Zr6AgP2 (P-62m)

Zr6AgP2 was modelled from Zr6CuP2 (P-62m) by replacing Cu by Ag.

How was it computed?
r2SCAN: meta-GGA DFT (our DFT code), gave the structure
PBEsol: plane-wave DFT (our DFT code), relaxed for itself

Computing times, on virtual CPUs of a shared AMD EPYC server
Method | k-points | One run
r2SCAN (our DFT code) | 5×5×9 | 48 s on 1 CPU
PBEsol (our DFT code) | 5×5×9 | 27 s on 1 CPU
MS2 (GPAW) | 5×5×9 | not given
rMS-RPBEl (VASP) | 5×5×9 | not given
HSE06 (our DFT code) | 5×5×9 | 57 s on 6 CPUs
One run is the wall time to compute the 9-atom cell from scratch, at fixed geometry with those k-points, plus any analysis of its bands, orbitals and charges, which differs between methods.

The formation energy's elemental references include orthorhombic P. The resistivity is only the part that phonons cause in a perfect, ordered crystal, by the Boltzmann equation with harmonic phonons and no thermal expansion. In tests, half of 74 compounds measured 1.1 to 2 times r2SCAN's value, or 1.2 to 2.1 times PBEsol's, in part from their defects. A quarter measured more, carbides often several times as much, and a few about a third less than was computed. With a mean free path under about 3 nm a real metal's resistivity begins to saturate. That is left out, and may be why PBEsol puts titanium's and vanadium's about 25% high. Vanadium's is 60% high in r2SCAN, which makes its coupling too strong. The mean over directions is the inverse of the mean conductivity, and is near a polycrystal's value.

Where are the atoms?
The crystal is hexagonal (P-62m). Its primitive cell in POSCAR format:
Zr6AgP2
1.0
7.4016 0 0
-3.7008 6.4099 0
0 0 3.7315
P Ag Zr
2 1 6
Direct
0.3333 0.6667 0.5
0.6667 0.3333 0.5
0 0 0
0.4161 0 0
0.5839 0.5839 0
0 0.4161 0
0.7318 0 0.5
0.2682 0.2682 0.5
0 0.7318 0.5

What does the calculation predict?
Property | Method and value
Formation energy (eV/atom) | r2SCAN gives −0.699, PBEsol gives −0.702
Volume per atom (Å³) | r2SCAN gives 19.67, PBEsol gives 19.03
Resistivity from phonons at 300 K (mean over directions), in μΩ cm | r2SCAN gives 83.0, PBEsol gives 75.0
Bulk modulus (GPa) | PBEsol gives 134

It has no band gap in r2SCAN, and the states at the Fermi level are mainly Zr d. It has none in HSE06 either.

What is known of its stability?
At 0 K, r2SCAN finds no imaginary vibration in a supercell of 144 atoms.